Crystal record: K2CoNiO3 (C2/c)

The starting structure is that of Na2Co2O3 (C2/c), with the Co on one of its sites replaced by Ni, and Na replaced by K.

VASP relaxed the atoms and the lattice in PBE+U, with PBE PAW potentials (O, K_sv, Co, Ni_pv), a 520 eV cutoff, Gaussian smearing of 0.05 eV, U = 3.32 eV on Co d, U = 6.2 eV on Ni d and 3×3×4 k-points along the computed cell's own vectors. r2SCAN was run once at that geometry, with no U, from the same starting spins. The spins are collinear and spin–orbit coupling is left out, so no moment has an orbital part. An atom's moment is the part within a sphere round it, so the atoms' moments needn't add up to the cell's. In a test, such moments on V to Ni lay typically 0.2 to 0.4 μB from measured ordered moments. In a test, a search of spin orders like the one below ended with antiparallel spins for three in four known antiferromagnets, and with parallel ones for seven in eight ferromagnets.

Computing times, on virtual CPUs of a shared Intel Xeon server
Method | k-points | Work | Runs | Total CPU time
PBE+U (VASP) | 3×3×4 | 1 cell of 28 atoms, relaxed | 8 | 15 h
r2SCAN (VASP) | 3×3×4 | 1 cell of 28 atoms, fixed geometry | 1 | 3 h
A total includes any relaxation, mostly from another method's geometry, and further runs for band edges, spin states, other properties or references, whose cells and meshes can differ.

The PBE+U formation energy is against the pure elements, each relaxed by the same method but with no U on Co or Ni. It includes the fitted corrections of Wang et al. (2021) that the Materials Project uses: −0.687 eV for each O, −1.638 eV for each Co and −2.541 eV for each Ni. In a test on known compounds, such values lay typically 0.05 eV per atom from measured enthalpies, and over 0.18 in one case of ten. It doesn't show whether the crystal is stable against other compounds.

Net spin moment of the 28-atom cell: PBE+U gives 0.00 μB, r2SCAN gives 0.00 μB
Formation energy: PBE+U gives −1.294 eV/atom
Volume: PBE+U gives 15.18 Å³ per atom

In PBE+U the state given has antiparallel spins that cancel, and a gap at the computed k-points. Its spins started with sizes of 4 μB on Co and 3 μB on Ni. The crystal was first relaxed from a start with parallel spins, and two other patterns of signs were then tried at that geometry. The lower lay 25 meV per atom of Co or Ni below the first state, so it was relaxed in its turn and is the one given. The first had parallel spins, with a net moment of 20.00 μB for this cell. An order that wasn't tried may lie lower. The relaxation kept the symmetry of the atoms and their starting spins. Any distortions of under 0.02 Å were then averaged out.

The crystal is monoclinic (C2/c). Its 28-atom cell in extended XYZ format, in Å:
28
Lattice="6.7531 -5.9893 0.2135 6.7531 5.9893 0.2135 -2.3541 0 5.1813" pbc="T T T"
O 2.333 -0.863 4.86
O 2.378 2.412 5.01
O 9.601 1.549 5.098
O 3.51 0.863 2.269
O 3.555 -2.412 2.419
O 10.778 -1.549 2.507
O 0.374 1.549 3.101
O 7.597 2.412 3.189
O 7.642 -0.863 3.339
O 1.551 -1.549 0.511
O 8.774 -2.412 0.599
O 8.819 0.863 0.749
K -0.001 -1.111 2.877
K 1.176 1.111 0.286
K 4.987 2.587 4.1
K 4.987 -0.877 4.1
K 6.165 0.877 1.509
K 6.165 -2.587 1.509
K 9.976 -1.111 5.322
K 11.153 1.111 2.732
Co 2.13 0.864 3.764
Co 3.307 -0.864 1.173
Co 7.845 0.864 4.435
Co 9.022 -0.864 1.844
Ni 2.357 -2.706 4.02
Ni 3.534 2.706 1.429
Ni 7.618 -2.706 4.179
Ni 8.795 2.706 1.588

Spin moments in μB, in the same order of atoms:
PBE+U: −0.03 0.06 0.03 0.03 −0.06 −0.03 0.03 0.06 −0.03 −0.03 −0.06 0.03 0.00 0.00 0.00 0.00 0.00 0.00 0.00 0.00 2.63 −2.63 2.63 −2.63 −1.74 1.74 −1.74 1.74
r2SCAN: −0.06 0.09 0.02 0.06 −0.09 −0.02 0.02 0.09 −0.06 −0.02 −0.09 0.06 0.00 0.00 0.00 0.00 0.00 0.00 0.00 0.00 2.55 −2.55 2.55 −2.55 −1.54 1.54 −1.54 1.54